Relaxed structures: Sn5Ge11

In Sn5Ge11, one Sn atom in 10 (site 5 of 5) was replaced by Si or In. All runs used one cell of 32 atoms, in which the atoms and the lattice relaxed.

Sn5Ge11 (Pm), relaxed in r2SCAN:
{"group": "Pm", "cell": {"a": 7.313, "b": 4.213, "c": 13.822, "beta": 90.06}, "sites": [["Ge", "1a", 0.3349, 0, 0.3602], ["Ge", "1a", 0.6629, 0, 0.827], ["Ge", "1a", 0.6657, 0, 0.6464], ["Ge", "1a", 0.9963, 0, 0.407], ["Ge", "1a", 0.997, 0, 0.5861], ["Ge", "1b", 0.1672, 0.5, 0.636], ["Ge", "1b", 0.5018, 0.5, 0.4123], ["Ge", "1b", 0.5025, 0.5, 0.5901], ["Ge", "1b", 0.517, 0.5, 0.0999], ["Ge", "1b", 0.8212, 0.5, 0.1725], ["Ge", "1b", 0.8292, 0.5, 0.3527], ["Sn", "1a", 0.3477, 0, 0.1674], ["Sn", "1a", 0.9838, 0, 0.9037], ["Sn", "1a", 0.9869, 0, 0.1047], ["Sn", "1b", 0.1705, 0.5, 0.8268], ["Sn", "1b", 0.5157, 0.5, 0.9071]]}

Sn5Ge11 (Pm), relaxed in PBEsol:
{"group": "Pm", "cell": {"a": 7.296, "b": 4.205, "c": 13.784, "beta": 90.06}, "sites": [["Ge", "1a", 0.3345, 0, 0.3605], ["Ge", "1a", 0.6625, 0, 0.8268], ["Ge", "1a", 0.6657, 0, 0.646], ["Ge", "1a", 0.9961, 0, 0.4067], ["Ge", "1a", 0.9969, 0, 0.5863], ["Ge", "1b", 0.1672, 0.5, 0.6358], ["Ge", "1b", 0.5016, 0.5, 0.4121], ["Ge", "1b", 0.5025, 0.5, 0.5903], ["Ge", "1b", 0.5168, 0.5, 0.0999], ["Ge", "1b", 0.8214, 0.5, 0.1725], ["Ge", "1b", 0.8292, 0.5, 0.3529], ["Sn", "1a", 0.3476, 0, 0.1674], ["Sn", "1a", 0.9838, 0, 0.9038], ["Sn", "1a", 0.987, 0, 0.1047], ["Sn", "1b", 0.1711, 0.5, 0.8269], ["Sn", "1b", 0.5162, 0.5, 0.9074]]}

Sn5Ge11 (Pm), relaxed in r2SCAN+D3(BJ):
{"group": "Pm", "cell": {"a": 7.28, "b": 4.193, "c": 13.763, "beta": 90.05}, "sites": [["Ge", "1a", 0.3347, 0, 0.3603], ["Ge", "1a", 0.6625, 0, 0.8268], ["Ge", "1a", 0.6657, 0, 0.6463], ["Ge", "1a", 0.9962, 0, 0.407], ["Ge", "1a", 0.9969, 0, 0.5862], ["Ge", "1b", 0.1672, 0.5, 0.6359], ["Ge", "1b", 0.5018, 0.5, 0.4122], ["Ge", "1b", 0.5025, 0.5, 0.5901], ["Ge", "1b", 0.5172, 0.5, 0.1], ["Ge", "1b", 0.8214, 0.5, 0.1726], ["Ge", "1b", 0.8292, 0.5, 0.3528], ["Sn", "1a", 0.3477, 0, 0.1675], ["Sn", "1a", 0.9835, 0, 0.9037], ["Sn", "1a", 0.987, 0, 0.1046], ["Sn", "1b", 0.1707, 0.5, 0.8266], ["Sn", "1b", 0.5157, 0.5, 0.9074]]}

Sn5Ge11 (Pm), relaxed in HSE06:
{"group": "Pm", "cell": {"a": 7.309, "b": 4.212, "c": 13.847, "beta": 90.06}, "sites": [["Ge", "1a", 0.3347, 0, 0.359], ["Ge", "1a", 0.6634, 0, 0.828], ["Ge", "1a", 0.6661, 0, 0.6474], ["Ge", "1a", 0.9962, 0, 0.4071], ["Ge", "1a", 0.9972, 0, 0.5863], ["Ge", "1b", 0.1674, 0.5, 0.6375], ["Ge", "1b", 0.5016, 0.5, 0.4124], ["Ge", "1b", 0.5025, 0.5, 0.5903], ["Ge", "1b", 0.5162, 0.5, 0.0995], ["Ge", "1b", 0.8212, 0.5, 0.1716], ["Ge", "1b", 0.8291, 0.5, 0.3518], ["Sn", "1a", 0.3468, 0, 0.1666], ["Sn", "1a", 0.9845, 0, 0.9036], ["Sn", "1a", 0.9867, 0, 0.104], ["Sn", "1b", 0.1709, 0.5, 0.8279], ["Sn", "1b", 0.5155, 0.5, 0.9071]]}

Si substituting for Sn (site 5 of 5) in Sn5Ge11 (Pm), 1 in 10, relaxed in r2SCAN:
32
Lattice="0 -8.3782 0 7.2696 -4.1891 -0.0047 -0.0089 4.1891 13.7231" pbc="T T T"
Sn 3.522 -2.095 1.263
Sn 3.637 -6.284 1.351
Sn 0.048 -4.083 1.402
Sn 0.048 -0.106 1.402
Sn 6.029 -10.473 2.363
Ge 2.44 -8.382 2.362
Si 6.032 -6.284 2.354
Ge 2.44 -4.185 2.362
Ge 6.049 -6.284 4.805
Ge 2.428 -4.185 4.838
Ge 2.428 -0.004 4.838
Ge 6.048 -2.095 4.991
Ge 3.632 -6.284 5.574
Ge 0.012 -4.167 5.639
Ge 3.608 -2.095 5.63
Ge 0.012 -0.022 5.639
Ge 3.636 -6.284 8.029
Ge 0.017 -4.167 8.116
Ge 3.611 -2.095 8.074
Ge 0.017 -0.022 8.116
Ge 4.834 -8.379 8.775
Ge 1.233 -6.284 8.836
Ge 4.834 -4.189 8.775
Ge 1.237 -2.095 8.94
Ge 1.283 2.095 11.327
Sn 4.743 -4.191 11.425
Ge 1.301 -2.095 11.444
Sn 4.743 0.002 11.425
Ge 3.492 -6.284 12.338
Sn 0.081 -4.211 12.339
Sn 0.081 0.022 12.339
Ge 3.539 -2.095 12.402

Si substituting for Sn (site 5 of 5) in Sn5Ge11 (Pm), 1 in 10, relaxed in PBEsol:
32
Lattice="0 -8.3715 0 7.2514 -4.1858 -0.0042 -0.0079 4.1858 13.6876" pbc="T T T"
Sn 3.629 -6.279 1.344
Sn 3.496 -2.093 1.256
Sn 0.041 -4.079 1.394
Sn 0.041 -0.106 1.394
Sn 6.005 -10.464 2.364
Ge 2.434 -8.37 2.363
Si 6.016 -6.279 2.353
Ge 2.434 -4.188 2.363
Ge 6.037 -6.279 4.798
Ge 2.425 -4.182 4.837
Ge 2.425 -0.003 4.837
Ge 6.038 -2.093 4.991
Ge 3.626 -6.279 5.559
Ge 0.014 -4.16 5.622
Ge 3.601 -2.093 5.612
Ge 0.014 -0.025 5.622
Ge 3.629 -6.279 8.014
Ge 0.019 -4.162 8.099
Ge 3.601 -2.093 8.058
Ge 0.019 -0.024 8.099
Ge 4.823 -8.373 8.744
Ge 4.823 -4.184 8.744
Ge 1.229 -6.279 8.796
Ge 1.234 -2.093 8.916
Ge 1.279 2.093 11.285
Sn 4.733 -4.188 11.39
Ge 1.3 -2.093 11.417
Sn 4.733 0.003 11.39
Ge 3.486 -6.279 12.305
Sn 0.084 -4.21 12.306
Sn 0.084 0.024 12.306
Ge 3.539 -2.093 12.373

Si substituting for Sn (site 5 of 5) in Sn5Ge11 (Pm), 1 in 10, relaxed in r2SCAN+D3(BJ):
32
Lattice="0 -8.3326 0 7.2422 -4.1663 -0.0058 -0.011 4.1663 13.6633" pbc="T T T"
Sn 3.624 -6.249 1.342
Sn 3.517 -2.083 1.254
Sn 0.053 -4.059 1.397
Sn 0.053 -0.108 1.397
Si 6.004 -6.249 2.343
Sn 6.008 -10.416 2.352
Ge 2.432 -8.338 2.352
Ge 2.432 -4.16 2.352
Ge 6.022 -6.249 4.783
Ge 2.414 -4.162 4.817
Ge 2.414 -0.004 4.817
Ge 6.02 -2.083 4.97
Ge 3.616 -6.249 5.548
Ge 0.01 -4.144 5.614
Ge 3.591 -2.083 5.605
Ge 0.01 -0.023 5.614
Ge 3.621 -6.249 7.994
Ge 3.596 -2.083 8.04
Ge 0.016 -4.144 8.081
Ge 0.016 -0.022 8.081
Ge 4.816 -8.333 8.736
Ge 4.816 -4.166 8.736
Ge 1.228 -6.249 8.795
Ge 1.232 -2.083 8.902
Ge 1.275 2.083 11.274
Sn 4.724 -4.168 11.373
Ge 1.294 -2.083 11.394
Sn 4.724 0.002 11.373
Ge 3.474 -6.249 12.282
Sn 0.077 -4.189 12.287
Ge 3.522 -2.083 12.348
Sn 0.077 0.022 12.287

Si substituting for Sn (site 5 of 5) in Sn5Ge11 (Pm), 1 in 10, relaxed in HSE06:
32
Lattice="0 -8.3806 0 7.2603 -4.1903 -0.0047 -0.0088 4.1903 13.7504" pbc="T T T"
Sn 3.516 -2.095 1.266
Sn 3.632 -6.285 1.35
Sn 0.043 -4.085 1.402
Sn 0.043 -0.105 1.402
Si 6.024 -6.285 2.347
Sn 6.02 -10.476 2.355
Ge 2.436 -8.383 2.356
Ge 2.436 -4.187 2.356
Ge 6.042 -6.285 4.801
Ge 2.424 -4.186 4.837
Ge 2.424 -0.004 4.837
Ge 6.041 -2.095 4.983
Ge 3.628 -6.285 5.584
Ge 0.01 -4.168 5.647
Ge 3.604 -2.095 5.64
Ge 0.01 -0.023 5.647
Ge 3.631 -6.285 8.047
Ge 0.017 -4.169 8.131
Ge 3.607 -2.095 8.091
Ge 0.017 -0.022 8.131
Ge 4.827 -8.381 8.809
Ge 4.827 -4.19 8.809
Ge 1.23 -6.285 8.863
Ge 1.233 -2.095 8.967
Ge 1.281 2.095 11.358
Sn 4.742 -4.192 11.458
Ge 1.296 -2.095 11.475
Sn 4.742 0.002 11.458
Ge 3.496 -6.285 12.369
Sn 0.084 -4.214 12.371
Ge 3.541 -2.095 12.43
Sn 0.084 0.024 12.371

Si substituting for Sn (site 5 of 5) in Sn5Ge11 (Pm), 1 in 10, relaxed in CAM-B3LYP:
32
Lattice="0 -8.3308 0 7.2134 -4.1654 -0.0055 -0.0103 4.1654 13.7379" pbc="T T T"
Sn 3.5 -2.083 1.274
Sn 3.603 -6.248 1.35
Sn 0.037 -4.071 1.402
Sn 0.037 -0.095 1.402
Sn 5.986 -10.413 2.323
Ge 2.415 -8.337 2.322
Si 5.992 -6.248 2.318
Ge 2.415 -4.159 2.322
Ge 6.002 -6.248 4.775
Ge 2.406 -4.16 4.801
Ge 2.406 -0.006 4.801
Ge 5.999 -2.083 4.938
Ge 3.6 -6.248 5.582
Ge 0.008 -4.148 5.645
Ge 3.581 -2.083 5.636
Ge 0.008 -0.018 5.645
Ge 3.604 -6.248 8.035
Ge 0.012 -4.147 8.118
Ge 3.584 -2.083 8.077
Ge 0.012 -0.018 8.118
Ge 4.792 -8.33 8.832
Ge 4.792 -4.166 8.832
Ge 1.222 -6.248 8.893
Ge 1.223 -2.083 8.977
Ge 1.274 2.083 11.382
Sn 4.716 -4.167 11.471
Ge 1.282 -2.083 11.481
Sn 4.716 0.002 11.471
Ge 3.484 -6.248 12.364
Sn 0.084 -4.187 12.368
Ge 3.519 -2.083 12.417
Sn 0.084 0.022 12.368

In substituting for Sn (site 5 of 5) in Sn5Ge11 (Pm), 1 in 10, relaxed in r2SCAN:
32
Lattice="0 -8.3506 0 7.3075 -4.1753 -0.0055 -0.0104 4.1753 13.9026" pbc="T T T"
Sn 3.552 -6.263 1.252
Sn 0.122 -4.112 1.302
Sn 3.552 -2.088 1.302
Sn 0.122 -0.063 1.302
Sn 6.094 -10.438 2.398
Ge 2.452 -8.338 2.405
Ge 2.452 -4.188 2.405
In 6.003 -6.263 2.494
Ge 2.428 -4.18 4.908
Ge 2.428 0.005 4.908
Ge 6.08 -2.088 5.041
Ge 6.073 -6.263 5.075
Ge 3.632 -6.263 5.719
Ge 3.63 -2.088 5.687
Ge 0.012 -4.173 5.774
Ge 0.012 -0.002 5.774
Ge 3.64 -2.088 8.149
Ge 3.625 -6.263 8.171
Ge 0.026 -4.187 8.246
Ge 0.026 0.011 8.246
Ge 4.859 -8.349 8.896
Ge 4.859 -4.177 8.896
Ge 1.25 -6.263 9.029
Ge 1.247 -2.088 8.982
Ge 1.306 -2.088 11.465
Ge 1.311 2.088 11.511
Sn 4.761 -4.174 11.564
Sn 4.761 -0.002 11.564
Sn 0.09 -4.166 12.438
Sn 0.09 -0.009 12.438
Ge 3.526 -6.263 12.529
Ge 3.504 -2.088 12.504

In substituting for Sn (site 5 of 5) in Sn5Ge11 (Pm), 1 in 10, relaxed in PBEsol:
32
Lattice="0 -8.3372 0 7.2847 -4.1686 -0.0063 -0.0119 4.1686 13.8774" pbc="T T T"
Sn 3.518 -6.253 1.234
Sn 0.121 -4.091 1.291
Sn 3.548 -2.084 1.294
Sn 0.121 -0.078 1.291
Sn 6.089 -10.421 2.398
Ge 2.45 -8.33 2.415
Ge 2.45 -4.176 2.415
In 5.96 -6.253 2.504
Ge 2.422 -4.174 4.914
Ge 2.422 0.005 4.914
Ge 6.062 -2.084 5.039
Ge 6.056 -6.253 5.081
Ge 3.62 -6.253 5.71
Ge 3.62 -2.084 5.675
Ge 0.013 -4.169 5.762
Ge 0.013 0.001 5.762
Ge 3.63 -2.084 8.138
Ge 3.613 -6.253 8.162
Ge 0.028 -4.181 8.235
Ge 0.028 0.013 8.235
Ge 4.845 -8.335 8.87
Ge 4.845 -4.17 8.87
Ge 1.248 -6.253 9.006
Ge 1.243 -2.084 8.953
Ge 1.297 -2.084 11.433
Sn 4.74 -4.17 11.534
Sn 4.74 0.001 11.534
Ge 1.306 2.084 11.484
Sn 0.086 -4.159 12.411
Sn 0.086 -0.009 12.411
Ge 3.514 -6.253 12.513
Ge 3.491 -2.084 12.476

In substituting for Sn (site 5 of 5) in Sn5Ge11 (Pm), 1 in 10, relaxed in r2SCAN+D3(BJ):
32
Lattice="0 -8.308 0 7.2712 -4.154 -0.0056 -0.0106 4.154 13.8494" pbc="T T T"
Sn 3.531 -6.231 1.243
Sn 0.119 -4.088 1.292
Sn 3.536 -2.077 1.296
Sn 0.119 -0.066 1.292
Sn 6.065 -10.385 2.395
Ge 2.439 -8.296 2.398
Ge 2.439 -4.166 2.398
In 5.967 -6.231 2.491
Ge 2.415 -4.159 4.889
Ge 2.415 0.005 4.889
Ge 6.05 -2.077 5.026
Ge 6.044 -6.231 5.062
Ge 3.613 -6.231 5.697
Ge 3.611 -2.077 5.665
Ge 0.013 -4.152 5.755
Ge 0.013 -0.002 5.755
Ge 3.607 -6.231 8.139
Ge 3.622 -2.077 8.118
Ge 0.027 -4.166 8.216
Ge 0.027 0.012 8.216
Ge 4.835 -8.306 8.86
Ge 4.835 -4.156 8.86
Ge 1.241 -2.077 8.947
Ge 1.245 -6.231 8.995
Ge 1.3 -2.077 11.417
Sn 4.737 -4.152 11.516
Sn 4.737 -0.002 11.516
Ge 1.309 2.077 11.464
Sn 0.089 -4.145 12.387
Sn 0.089 -0.009 12.387
Ge 3.511 -6.231 12.485
Ge 3.487 -2.077 12.455
